Relaxed structures: Na2ThAs2

Biaxial strain was applied to Na2ThAs2 in the (11-20) plane. Positive strain is tensile. Indices refer to the conventional cell of the ordered crystal (P-3m1). The atoms and the rest of the lattice relaxed, so that the only stress is the imposed one.

Na2ThAs2 (P-3m1), relaxed in vdW-DF-cx (VASP):
{"group": "P-3m1", "cell": {"a": 4.476, "c": 7.564}, "sites": [["As", "2d", "1/3", "2/3", 0.7965], ["Na", "2d", "1/3", "2/3", 0.3777], ["Th", "1a", 0, 0, 0]]}

Na2ThAs2 (P-3m1), relaxed in LC-ωPBE (our DFT code):
{"group": "P-3m1", "cell": {"a": 4.434, "c": 7.571}, "sites": [["As", "2d", "1/3", "2/3", 0.7917], ["Na", "2d", "1/3", "2/3", 0.3803], ["Th", "1a", 0, 0, 0]]}

Na2ThAs2 (P-3m1), -1.2% biaxial strain in the (11-20) plane, relaxed in HSE06 (our DFT code):
{"group": "C2/m", "cell": {"a": 7.656, "b": 4.505, "c": 7.501, "beta": 90.0}, "sites": [["As", "4i", 0.1656, 0.5, 0.2074], ["Na", "4i", 0.1693, 0.5, 0.6203], ["Th", "2a", 0, 0, 0]]}

Na2ThAs2 (P-3m1), -1.2% biaxial strain in the (11-20) plane, relaxed in PBEsol (our DFT code):
{"group": "C2/m", "cell": {"a": 7.633, "b": 4.493, "c": 7.407, "beta": 90.0}, "sites": [["As", "4i", 0.1653, 0.5, 0.2044], ["Na", "4i", 0.1695, 0.5, 0.6215], ["Th", "2a", 0, 0, 0]]}

Na2ThAs2 (P-3m1), -1.2% biaxial strain in the (11-20) plane, relaxed in r2SCAN (our DFT code):
{"group": "C2/m", "cell": {"a": 7.682, "b": 4.52, "c": 7.469, "beta": 90.0}, "sites": [["As", "4i", 0.1657, 0.5, 0.2084], ["Na", "4i", 0.1692, 0.5, 0.62], ["Th", "2a", 0, 0, 0]]}

Na2ThAs2 (P-3m1), -1.2% biaxial strain in the (11-20) plane, relaxed in r2SCAN+SOC (our DFT code):
{"group": "C2/m", "cell": {"a": 7.674, "b": 4.516, "c": 7.474, "beta": 90.0}, "sites": [["As", "4i", 0.1657, 0.5, 0.2086], ["Na", "4i", 0.1692, 0.5, 0.6199], ["Th", "2a", 0, 0, 0]]}

Na2ThAs2 (P-3m1), -1.2% biaxial strain in the (11-20) plane, relaxed in LC-ωPBE (our DFT code):
{"group": "C2/m", "cell": {"a": 7.587, "b": 4.464, "c": 7.482, "beta": 90.0}, "sites": [["As", "4i", 0.1658, 0.5, 0.2097], ["Na", "4i", 0.1692, 0.5, 0.6181], ["Th", "2a", 0, 0, 0]]}

Na2ThAs2 (P-3m1), +1.2% biaxial strain in the (11-20) plane, relaxed in HSE06 (our DFT code):
{"group": "C2/m", "cell": {"a": 7.841, "b": 4.445, "c": 7.683, "beta": 90.0}, "sites": [["As", "4i", 0.1674, 0.5, 0.2044], ["Na", "4i", 0.1645, 0.5, 0.6241], ["Th", "2a", 0, 0, 0]]}

Na2ThAs2 (P-3m1), +1.2% biaxial strain in the (11-20) plane, relaxed in PBEsol (our DFT code):
{"group": "C2/m", "cell": {"a": 7.818, "b": 4.43, "c": 7.587, "beta": 90.0}, "sites": [["As", "4i", 0.1677, 0.5, 0.2014], ["Na", "4i", 0.1642, 0.5, 0.6251], ["Th", "2a", 0, 0, 0]]}

Na2ThAs2 (P-3m1), +1.2% biaxial strain in the (11-20) plane, relaxed in r2SCAN (our DFT code):
{"group": "C2/m", "cell": {"a": 7.868, "b": 4.459, "c": 7.651, "beta": 90.0}, "sites": [["As", "4i", 0.1674, 0.5, 0.2055], ["Na", "4i", 0.1645, 0.5, 0.6233], ["Th", "2a", 0, 0, 0]]}

Na2ThAs2 (P-3m1), +1.2% biaxial strain in the (11-20) plane, relaxed in r2SCAN+SOC (our DFT code):
{"group": "C2/m", "cell": {"a": 7.86, "b": 4.455, "c": 7.655, "beta": 90.0}, "sites": [["As", "4i", 0.1674, 0.5, 0.2057], ["Na", "4i", 0.1645, 0.5, 0.6233], ["Th", "2a", 0, 0, 0]]}

Na2ThAs2 (P-3m1), +1.2% biaxial strain in the (11-20) plane, relaxed in LC-ωPBE (our DFT code):
{"group": "C2/m", "cell": {"a": 7.771, "b": 4.405, "c": 7.664, "beta": 90.0}, "sites": [["As", "4i", 0.1673, 0.5, 0.2067], ["Na", "4i", 0.1645, 0.5, 0.6218], ["Th", "2a", 0, 0, 0]]}

Na2ThAs2 (P-3m1), +2.4% biaxial strain in the (11-20) plane, relaxed in HSE06 (our DFT code):
{"group": "C2/m", "cell": {"a": 7.934, "b": 4.419, "c": 7.774, "beta": 90.0}, "sites": [["As", "4i", 0.168, 0.5, 0.2025], ["Na", "4i", 0.1627, 0.5, 0.6267], ["Th", "2a", 0, 0, 0]]}

Na2ThAs2 (P-3m1), +2.4% biaxial strain in the (11-20) plane, relaxed in PBEsol (our DFT code):
{"group": "C2/m", "cell": {"a": 7.911, "b": 4.403, "c": 7.677, "beta": 90.0}, "sites": [["As", "4i", 0.1686, 0.5, 0.1996], ["Na", "4i", 0.1621, 0.5, 0.6275], ["Th", "2a", 0, 0, 0]]}

Na2ThAs2 (P-3m1), +2.4% biaxial strain in the (11-20) plane, relaxed in r2SCAN (our DFT code):
{"group": "C2/m", "cell": {"a": 7.962, "b": 4.433, "c": 7.741, "beta": 90.0}, "sites": [["As", "4i", 0.1679, 0.5, 0.2038], ["Na", "4i", 0.1627, 0.5, 0.6256], ["Th", "2a", 0, 0, 0]]}

Na2ThAs2 (P-3m1), +2.4% biaxial strain in the (11-20) plane, relaxed in vdW-DF-cx (VASP):
{"group": "C2/m", "cell": {"a": 7.939, "b": 4.418, "c": 7.745, "beta": 90.0}, "sites": [["As", "4i", 0.1686, 0.5, 0.2001], ["Na", "4i", 0.1619, 0.5, 0.6265], ["Th", "2a", 0, 0, 0]]}

Na2ThAs2 (P-3m1), +2.4% biaxial strain in the (11-20) plane, relaxed in r2SCAN+SOC (our DFT code):
{"group": "C2/m", "cell": {"a": 7.953, "b": 4.429, "c": 7.746, "beta": 90.0}, "sites": [["As", "4i", 0.1679, 0.5, 0.204], ["Na", "4i", 0.1627, 0.5, 0.6256], ["Th", "2a", 0, 0, 0]]}

Na2ThAs2 (P-3m1), +2.4% biaxial strain in the (11-20) plane, relaxed in LC-ωPBE (our DFT code):
{"group": "C2/m", "cell": {"a": 7.863, "b": 4.38, "c": 7.755, "beta": 90.0}, "sites": [["As", "4i", 0.1678, 0.5, 0.2049], ["Na", "4i", 0.1628, 0.5, 0.6243], ["Th", "2a", 0, 0, 0]]}

Na2ThAs2 (P-3m1), +2.4% biaxial strain in the (11-20) plane, other dimensions held, relaxed in HSE06 (our DFT code):
{"group": "C2/m", "cell": {"a": 7.934, "b": 4.474, "c": 7.774, "beta": 90.0}, "sites": [["As", "4i", 0.1674, 0.5, 0.2012], ["Na", "4i", 0.1642, 0.5, 0.6282], ["Th", "2a", 0, 0, 0]]}

Na2ThAs2 (P-3m1), +2.4% biaxial strain in the (11-20) plane, other dimensions held, relaxed in PBEsol (our DFT code):
{"group": "C2/m", "cell": {"a": 7.911, "b": 4.46, "c": 7.677, "beta": 90.0}, "sites": [["As", "4i", 0.1678, 0.5, 0.1981], ["Na", "4i", 0.1639, 0.5, 0.6292], ["Th", "2a", 0, 0, 0]]}

Na2ThAs2 (P-3m1), +2.4% biaxial strain in the (11-20) plane, other dimensions held, relaxed in r2SCAN (our DFT code):
{"group": "C2/m", "cell": {"a": 7.962, "b": 4.489, "c": 7.741, "beta": 90.0}, "sites": [["As", "4i", 0.1674, 0.5, 0.2025], ["Na", "4i", 0.1642, 0.5, 0.6271], ["Th", "2a", 0, 0, 0]]}

Na2ThAs2 (P-3m1), +2.4% biaxial strain in the (11-20) plane, other dimensions held, relaxed in r2SCAN+SOC (our DFT code):
{"group": "C2/m", "cell": {"a": 7.953, "b": 4.484, "c": 7.746, "beta": 90.0}, "sites": [["As", "4i", 0.1674, 0.5, 0.2027], ["Na", "4i", 0.1642, 0.5, 0.627], ["Th", "2a", 0, 0, 0]]}

Na2ThAs2 (P-3m1), +2.4% biaxial strain in the (11-20) plane, other dimensions held, relaxed in LC-ωPBE (our DFT code):
{"group": "C2/m", "cell": {"a": 7.863, "b": 4.433, "c": 7.755, "beta": 90.0}, "sites": [["As", "4i", 0.1673, 0.5, 0.2037], ["Na", "4i", 0.1642, 0.5, 0.6257], ["Th", "2a", 0, 0, 0]]}
